Relaxed structures: KAuSeO6

In KAuSeO6 at 12 GPa, every Au atom was replaced by Cu or Ag. Each began in the structure of KAuSeO6, and the atoms and the lattice relaxed at 12 GPa within its symmetry.

KAuSeO6 (P312), at 12 GPa, relaxed in PBE (GPAW) (doubtful):
{"group": "P312", "cell": {"a": 5.058, "c": 5.254}, "sites": [["Au", "1d", "1/3", "2/3", 0.5], ["K", "1a", 0, 0, 0], ["O", "6l", 0.3901, 0.0325, 0.7016], ["Se", "1f", "2/3", "1/3", 0.5]]}

KCuSeO6 (P312), at 12 GPa, relaxed in PBE (GPAW) (doubtful):
{"group": "P312", "cell": {"a": 4.837, "c": 5.373}, "sites": [["Cu", "1d", "1/3", "2/3", 0.5], ["K", "1a", 0, 0, 0], ["O", "6l", 0.3901, 0.0156, 0.6941], ["Se", "1f", "2/3", "1/3", 0.5]]}

KAgSeO6 (P312), at 12 GPa, relaxed in PBE (GPAW) (doubtful):
{"group": "P312", "cell": {"a": 5.015, "c": 5.264}, "sites": [["Ag", "1d", "1/3", "2/3", 0.5], ["K", "1a", 0, 0, 0], ["O", "6l", 0.3925, 0.0307, 0.7008], ["Se", "1f", "2/3", "1/3", 0.5]]}
